Relaxed structures: In3AsP2

Films of In3AsP2 with (110) faces were cut to different thicknesses. Each has the bulk's composition, and bare surfaces. The in-plane lattice was held at the bulk's, and all atoms relaxed.

The (110) surface of In3AsP2 (P4mm), 5.6 Å film, relaxed in PBE (doubtful: the k-mesh, or the interpolation on it, may be too coarse):
12
Lattice="8.6008 0 0 0 5.6515 0 0 0 15.818" pbc="T T F"
As 7.473 2.826 6.212
P 4.287 0 6.347
P 1.234 2.826 6.467
In 1.587 0 6.67
In 4.249 2.826 6.729
In 6.973 0 6.761
In 4.249 0 9.089
In 1.587 2.826 9.148
In 6.973 2.826 9.057
P 1.234 0 9.351
P 4.287 2.826 9.471
As 7.473 0 9.606

The (110) surface of In3AsP2 (P4mm), 8.5 Å film, relaxed in PBE:
18
Lattice="8.6008 0 0 0 5.6515 0 0 0 18.6361" pbc="T T F"
In 7.037 0 6.449
As 7.492 2.826 6.396
In 1.547 0 6.559
P 4.328 0 6.628
P 1.222 2.826 6.578
In 4.204 2.826 6.609
P 1.225 0 9.318
In 4.252 0 9.318
As 7.476 0 9.318
In 1.54 2.826 9.318
P 4.279 2.826 9.318
In 6.977 2.826 9.318
P 4.328 0 12.008
In 4.204 2.826 12.027
In 1.547 0 12.077
P 1.222 2.826 12.058
In 7.037 0 12.187
As 7.492 2.826 12.24

The (110) surface of In3AsP2 (P4mm), 11.3 Å film, relaxed in PBE:
24
Lattice="8.6008 0 0 0 5.6515 0 0 0 21.4541" pbc="T T F"
As 7.544 2.826 6.172
In 7.036 0 6.501
P 1.25 2.826 6.514
In 1.56 0 6.595
P 4.322 0 6.61
In 4.175 2.826 6.654
In 6.998 2.826 9.069
In 4.25 0 9.287
In 1.534 2.826 9.272
P 1.196 0 9.414
As 7.468 0 9.375
P 4.274 2.826 9.421
P 4.274 0 12.033
P 1.196 2.826 12.041
As 7.468 2.826 12.08
In 1.534 0 12.182
In 4.25 2.826 12.167
In 6.998 0 12.386
In 4.175 0 14.8
P 4.322 2.826 14.844
P 1.25 0 14.941
In 1.56 2.826 14.86
In 7.036 2.826 14.953
As 7.544 0 15.283
